Tetragonal Sr5Ba from first principles

Sr5Ba was derived from Sr5Ca (P4/mmm) by replacing Ca by Ba.

How was it computed?
PBEsol: plane-wave DFT (VASP), gave the structure
HSE06: hybrid DFT (VASP), at the PBEsol geometry
r2SCAN-L: meta-GGA DFT (VASP), relaxed for itself
PBEsol+D3(BJ): plane-wave DFT (GPAW), relaxed for itself

Computing times, on virtual CPUs of a shared Intel Xeon server
Method | k-points | One run
PBEsol (VASP) | 8×8×3 | not given
PBEsol+D3(BJ) (GPAW) | 8×8×3 | 2.7 min on 2 CPUs
r2SCAN-L (VASP) | 8×8×3 | not given
HSE06 (VASP) | 8×8×4 | not given
One run is the wall time to compute the 6-atom cell from scratch, at fixed geometry with those k-points, plus any analysis of its bands, orbitals and charges, which differs between methods. HSE06 (VASP) takes its exact exchange from every second k-point along each axis.

HSE06 tends to make a metal's bands too wide and its moments too large, so a GGA is often nearer to measurement. r2SCAN-L is an orbital-free form of r2SCAN, which takes the density's Laplacian in place of the kinetic energy density. The density of states is a broadened average over interpolated bands, and can be 20% or more from the value at the Fermi level itself.

What does the calculation predict?
Property | Method and value
Formation energy (eV/atom) | PBEsol gives 0.003, r2SCAN-L gives 0.009
Volume per atom (Å³) | PBEsol gives 52.32, r2SCAN-L gives 55.84, PBEsol+D3(BJ) gives 49.24
Bulk modulus (GPa) | PBEsol gives 12
Density of states at E_F (states/eV per atom) | PBEsol gives 1.17, HSE06 gives 0.99, r2SCAN-L gives 1.45, PBEsol+D3(BJ) gives 1.10
Shear modulus (GPa) | PBEsol gives 7

It has no band gap in PBEsol, and the states at the Fermi level are mainly Sr d. It has none in HSE06 either. The machine-learned potential SevenNet-0 has no result, as it relaxes the parent to another structure.

What is known of its stability?
At 0 K, PBEsol in the program GPAW finds no imaginary vibration at the zone centre.

Where are the atoms?
The crystal is tetragonal, P4/mmm (No. 123), with a = 4.712 Å, c = 14.138 Å. Its sites are Ba 1d (1/2, 1/2, 1/2); Sr 1a (0, 0, 0), 2g (0, 0, 0.3276), 2h (1/2, 1/2, 0.1643).